Tetragonal SrEuAg4Sn4 from first principles

SrEuAg4Sn4 was built from SrAu2Sn2 (P4/nmm) by making a 1 + 1 superlattice of Sr and La (001) planes, then replacing La by Eu, then replacing Au by Ag.

Method
Structure relaxed by PBEsol in the program VASP. Relaxed separately: the machine-learned potential SevenNet-l3i5 and r2SCAN (VASP).

Computing times, on virtual CPUs of a shared AMD EPYC server
Method | k-points | One run
PBEsol (VASP) | 7×7×3 | 6.7 min on 16 CPUs
r2SCAN (VASP) | 7×7×3 | 10 min on 16 CPUs
SevenNet-l3i5 | n/a | under 1 s on 1 CPU
One run is the wall time to compute the 10-atom cell from scratch, at fixed geometry with those k-points, plus any analysis of its bands, orbitals and charges, which differs between methods.

PBEsol: Without U the 4f levels lie too near the Fermi level. r2SCAN: Without U the 4f levels lie too near the Fermi level. The density of states is a broadened average over interpolated bands, and can be 20% or more from the value at the Fermi level itself. The spins were started parallel, and another order may lie lower.

Properties
Method | Formation energy (eV/atom) | Spin moment per atom (μB) | Volume per atom (Å³) | Density of states at E_F (states/eV per atom)
PBEsol | −0.395 | 0.69 | 24.26 | 0.95
SevenNet-l3i5 | −0.373 | n/a | 25.82 | n/a
r2SCAN | −0.366 | 0.70 | 25.11 | 0.73

It has no band gap in PBEsol, and the states at the Fermi level are mainly Eu f. With 9×9×4 k-points in place of 7×7×3, PBEsol gives a density of states at E_F of 0.81 states/eV per atom.

Stability
At 0 K, SevenNet-l3i5 finds a vibration that is very soft or unstable.

Structure
data_SrEuAg4Sn4
_symmetry_space_group_name_H-M 'P4mm'
_symmetry_Int_Tables_number 99
_cell_length_a 4.548
_cell_length_b 4.548
_cell_length_c 11.731
_cell_angle_alpha 90
_cell_angle_beta 90
_cell_angle_gamma 90
loop_
_atom_site_label
_atom_site_fract_x
_atom_site_fract_y
_atom_site_fract_z
Eu1 0.5 0.5 0.2392
Sr1 0 0 0.7583
Sn1 0 0.5 0.4975
Sn2 0.5 0.5 0.8697
Sn3 0 0 0.1338
Ag1 0 0.5 0.0023
Ag2 0.5 0.5 0.6412
Ag3 0 0 0.3582